Relaxed structures: MgHfN2

In MgHfN2, every Mg atom was replaced by Ca, Ni, Cu or Cd. Each began in the structure of MgHfN2, and the atoms and the lattice relaxed within its symmetry.

MgHfN2 (I41/amd), relaxed in r2SCAN (our DFT code):
{"group": "I4_1/amd", "origin": 2, "cell": {"a": 4.418, "c": 9.143}, "sites": [["Hf", "4a", 0, 0.25, 0.875], ["Mg", "4b", 0, 0.25, 0.375], ["N", "8e", 0, 0.25, 0.1147]]}

MgHfN2 (I41/amd), relaxed in LDA (Quantum ESPRESSO):
{"group": "I4_1/amd", "origin": 2, "cell": {"a": 4.377, "c": 9.027}, "sites": [["Hf", "4a", 0, 0.25, 0.875], ["Mg", "4b", 0, 0.25, 0.375], ["N", "8e", 0, 0.25, 0.1154]]}

MgHfN2 (I41/amd), relaxed in SG4 (VASP):
{"group": "I4_1/amd", "origin": 2, "cell": {"a": 4.396, "c": 9.07}, "sites": [["Hf", "4a", 0, 0.25, 0.875], ["Mg", "4b", 0, 0.25, 0.375], ["N", "8e", 0, 0.25, 0.115]]}

MgHfN2 (I41/amd), relaxed in r2SCAN+rVV10 (our DFT code):
{"group": "I4_1/amd", "origin": 2, "cell": {"a": 4.412, "c": 9.108}, "sites": [["Hf", "4a", 0, 0.25, 0.875], ["Mg", "4b", 0, 0.25, 0.375], ["N", "8e", 0, 0.25, 0.1152]]}

MgHfN2 (I41/amd), relaxed in HSE06 (our DFT code):
{"group": "I4_1/amd", "origin": 2, "cell": {"a": 4.414, "c": 9.157}, "sites": [["Hf", "4a", 0, 0.25, 0.875], ["Mg", "4b", 0, 0.25, 0.375], ["N", "8e", 0, 0.25, 0.1141]]}

CaHfN2 (I41/amd), unstable to distortion according to a learned potential, relaxed in r2SCAN+rVV10 (our DFT code):
{"group": "I4_1/amd", "origin": 2, "cell": {"a": 4.644, "c": 9.481}, "sites": [["Ca", "4b", 0, 0.25, 0.375], ["Hf", "4a", 0, 0.25, 0.875], ["N", "8e", 0, 0.25, 0.1048]]}

NiHfN2 (I41/amd), not the ground state, relaxed in PBEsol (our DFT code) (doubtful):
{"group": "I4_1/amd", "origin": 2, "cell": {"a": 4.402, "c": 8.366}, "sites": [["Hf", "4a", 0, 0.25, 0.875], ["N", "8e", 0, 0.25, 0.1306], ["Ni", "4b", 0, 0.25, 0.375]]}

NiHfN2 (I41/amd), not the ground state, relaxed in r2SCAN+rVV10 (our DFT code) (doubtful):
{"group": "I4_1/amd", "origin": 2, "cell": {"a": 4.404, "c": 8.446}, "sites": [["Hf", "4a", 0, 0.25, 0.875], ["N", "8e", 0, 0.25, 0.1286], ["Ni", "4b", 0, 0.25, 0.375]]}

NiHfN2 (I41/amd), not the ground state, relaxed in HSE06 (our DFT code) (doubtful):
{"group": "I4_1/amd", "origin": 2, "cell": {"a": 4.504, "c": 8.161}, "sites": [["Hf", "4a", 0, 0.25, 0.875], ["N", "8e", 0, 0.25, 0.133], ["Ni", "4b", 0, 0.25, 0.375]]}

CuHfN2 (I41/amd), relaxed in r2SCAN+rVV10 (our DFT code):
{"group": "I4_1/amd", "origin": 2, "cell": {"a": 4.211, "c": 10.192}, "sites": [["Cu", "4b", 0, 0.25, 0.375], ["Hf", "4a", 0, 0.25, 0.875], ["N", "8e", 0, 0.25, 0.0965]]}

CuHfN2 (I41/amd), relaxed in HSE06 (our DFT code):
{"group": "I4_1/amd", "origin": 2, "cell": {"a": 4.219, "c": 10.285}, "sites": [["Cu", "4b", 0, 0.25, 0.375], ["Hf", "4a", 0, 0.25, 0.875], ["N", "8e", 0, 0.25, 0.0961]]}

CdHfN2 (I41/amd), relaxed in LDA (Quantum ESPRESSO):
{"group": "I4_1/amd", "origin": 2, "cell": {"a": 4.461, "c": 9.876}, "sites": [["Cd", "4b", 0, 0.25, 0.375], ["Hf", "4a", 0, 0.25, 0.875], ["N", "8e", 0, 0.25, 0.0952]]}

CdHfN2 (I41/amd), relaxed in SG4 (VASP):
{"group": "I4_1/amd", "origin": 2, "cell": {"a": 4.497, "c": 9.867}, "sites": [["Cd", "4b", 0, 0.25, 0.375], ["Hf", "4a", 0, 0.25, 0.875], ["N", "8e", 0, 0.25, 0.0957]]}

CdHfN2 (I41/amd), relaxed in r2SCAN+rVV10 (our DFT code):
{"group": "I4_1/amd", "origin": 2, "cell": {"a": 4.516, "c": 9.879}, "sites": [["Cd", "4b", 0, 0.25, 0.375], ["Hf", "4a", 0, 0.25, 0.875], ["N", "8e", 0, 0.25, 0.0965]]}

CdHfN2 (I41/amd), relaxed in HSE06 (our DFT code):
{"group": "I4_1/amd", "origin": 2, "cell": {"a": 4.514, "c": 9.974}, "sites": [["Cd", "4b", 0, 0.25, 0.375], ["Hf", "4a", 0, 0.25, 0.875], ["N", "8e", 0, 0.25, 0.095]]}

CdHfN2 (I41/amd), held on the lattice of MgHfN2, relaxed in r2SCAN (our DFT code):
{"group": "I4_1/amd", "origin": 2, "cell": {"a": 4.418, "c": 9.143}, "sites": [["Cd", "4b", 0, 0.25, 0.375], ["Hf", "4a", 0, 0.25, 0.875], ["N", "8e", 0, 0.25, 0.1056]]}

CdHfN2 (I41/amd), held on the lattice of MgHfN2, relaxed in r2SCAN+rVV10 (our DFT code):
{"group": "I4_1/amd", "origin": 2, "cell": {"a": 4.412, "c": 9.109}, "sites": [["Cd", "4b", 0, 0.25, 0.375], ["Hf", "4a", 0, 0.25, 0.875], ["N", "8e", 0, 0.25, 0.106]]}

CdHfN2 (I41/amd), held on the lattice of MgHfN2, relaxed in HSE06 (our DFT code):
{"group": "I4_1/amd", "origin": 2, "cell": {"a": 4.414, "c": 9.157}, "sites": [["Cd", "4b", 0, 0.25, 0.375], ["Hf", "4a", 0, 0.25, 0.875], ["N", "8e", 0, 0.25, 0.1052]]}
